Relaxed structures: La2RhCo3As4

In La2RhCo3As4, one As atom in 12 (site 1 of 3) was replaced by Si, Ga or Bi. All runs used one cell of 30 atoms, in which the atoms and the lattice relaxed.

La2RhCo3As4 (C222), spin-polarized, relaxed in r2SCAN:
{"group": "C222", "cell": {"a": 6.01, "b": 6.015, "c": 9.488}, "sites": [["As", "2c", 0, 0.5, 0.5], ["As", "2d", 0, 0, 0.5], ["As", "4k", 0.25, 0.25, 0.862], ["Co", "2a", 0, 0, 0], ["Co", "4k", 0.25, 0.25, 0.6084], ["La", "4k", 0.25, 0.25, 0.2557], ["Rh", "2b", 0, 0.5, 0]]}

Si substituting for As (site 1 of 3) in La2RhCo3As4 (C222), 1 in 12, spin-polarized, relaxed in r2SCAN:
{"group": "C222", "cell": {"a": 5.989, "b": 17.91, "c": 9.537}, "sites": [["As", "2c", 0, 0.5, 0.5], ["As", "4h", 0, 0.1633, 0.5], ["As", "4h", 0, 0.334, 0.5], ["As", "4k", 0.25, 0.25, 0.1391], ["As", "8l", 0.25, 0.4166, 0.862], ["Co", "2b", 0, 0.5, 0], ["Co", "4g", 0, 0.167, 0], ["Co", "4k", 0.25, 0.25, 0.3927], ["Co", "8l", 0.2494, 0.0815, 0.611], ["La", "4k", 0.25, 0.25, 0.742], ["La", "8l", 0.2494, 0.083, 0.2557], ["Rh", "2a", 0, 0, 0], ["Rh", "4g", 0, 0.333, 0], ["Si", "2d", 0, 0, 0.5]]}

Si substituting for As (site 1 of 3) in La2RhCo3As4 (C222), 1 in 12, spin-polarized, relaxed in PBEsol:
{"group": "C222", "cell": {"a": 5.878, "b": 17.629, "c": 9.532}, "sites": [["As", "2c", 0, 0.5, 0.5], ["As", "4h", 0, 0.1638, 0.5], ["As", "4h", 0, 0.334, 0.5], ["As", "4k", 0.25, 0.25, 0.1403], ["As", "8l", 0.2496, 0.0835, 0.8607], ["Co", "2b", 0, 0.5, 0], ["Co", "4g", 0, 0.1669, 0], ["Co", "4k", 0.25, 0.25, 0.3893], ["Co", "8l", 0.2493, 0.0818, 0.6138], ["La", "4k", 0.25, 0.25, 0.7414], ["La", "8l", 0.2498, 0.0832, 0.2567], ["Rh", "2a", 0, 0, 0], ["Rh", "4g", 0, 0.3331, 0], ["Si", "2d", 0, 0, 0.5]]}

Ga substituting for As (site 1 of 3) in La2RhCo3As4 (C222), 1 in 12, spin-polarized, relaxed in r2SCAN:
{"group": "C222", "cell": {"a": 6.001, "b": 17.94, "c": 9.556}, "sites": [["As", "2c", 0, 0.5, 0.5], ["As", "4h", 0, 0.162, 0.5], ["As", "4h", 0, 0.3323, 0.5], ["As", "4k", 0.25, 0.25, 0.1391], ["As", "8l", 0.2499, 0.0835, 0.8627], ["Co", "2b", 0, 0.5, 0], ["Co", "4g", 0, 0.1672, 0], ["Co", "4k", 0.25, 0.25, 0.3925], ["Co", "8l", 0.2417, 0.4159, 0.6151], ["Ga", "2d", 0, 0, 0.5], ["La", "4k", 0.25, 0.25, 0.7428], ["La", "8l", 0.2491, 0.4165, 0.2538], ["Rh", "2a", 0, 0, 0], ["Rh", "4g", 0, 0.3329, 0]]}

Ga substituting for As (site 1 of 3) in La2RhCo3As4 (C222), 1 in 12, spin-polarized, relaxed in PBEsol:
{"group": "C222", "cell": {"a": 5.889, "b": 17.652, "c": 9.556}, "sites": [["As", "2c", 0, 0.5, 0.5], ["As", "4h", 0, 0.1627, 0.5], ["As", "4h", 0, 0.3325, 0.5], ["As", "4k", 0.25, 0.25, 0.1403], ["As", "8l", 0.2492, 0.0835, 0.8617], ["Co", "2b", 0, 0.5, 0], ["Co", "4g", 0, 0.1671, 0], ["Co", "4k", 0.25, 0.25, 0.389], ["Co", "8l", 0.2419, 0.4157, 0.618], ["Ga", "2d", 0, 0, 0.5], ["La", "4k", 0.25, 0.25, 0.7416], ["La", "8l", 0.2489, 0.4164, 0.2556], ["Rh", "2a", 0, 0, 0], ["Rh", "4g", 0, 0.333, 0]]}

Bi substituting for As (site 1 of 3) in La2RhCo3As4 (C222), 1 in 12, spin-polarized, relaxed in r2SCAN:
{"group": "C222", "cell": {"a": 6.069, "b": 18.217, "c": 9.527}, "sites": [["As", "2d", 0, 0, 0.5], ["As", "4h", 0, 0.1702, 0.5], ["As", "4h", 0, 0.333, 0.5], ["As", "4k", 0.25, 0.25, 0.8618], ["As", "8l", 0.2489, 0.4163, 0.1353], ["Bi", "2c", 0, 0.5, 0.5], ["Co", "2a", 0, 0, 0], ["Co", "4g", 0, 0.3322, 0], ["Co", "4k", 0.25, 0.25, 0.6088], ["Co", "8l", 0.234, 0.089, 0.3847], ["La", "4k", 0.25, 0.25, 0.254], ["La", "8l", 0.2427, 0.0857, 0.7516], ["Rh", "2b", 0, 0.5, 0], ["Rh", "4g", 0, 0.1675, 0]]}

Bi substituting for As (site 1 of 3) in La2RhCo3As4 (C222), 1 in 12, spin-polarized, relaxed in PBEsol:
{"group": "C222", "cell": {"a": 5.952, "b": 17.89, "c": 9.546}, "sites": [["As", "2c", 0, 0.5, 0.5], ["As", "4h", 0, 0.1674, 0.5], ["As", "4h", 0, 0.3302, 0.5], ["As", "4k", 0.25, 0.25, 0.1394], ["As", "8l", 0.2488, 0.0836, 0.8637], ["Bi", "2d", 0, 0, 0.5], ["Co", "2b", 0, 0.5, 0], ["Co", "4g", 0, 0.1677, 0], ["Co", "4k", 0.25, 0.25, 0.3869], ["Co", "8l", 0.2344, 0.4111, 0.6195], ["La", "4k", 0.25, 0.25, 0.7452], ["La", "8l", 0.2436, 0.4145, 0.2495], ["Rh", "2a", 0, 0, 0], ["Rh", "4g", 0, 0.3324, 0]]}
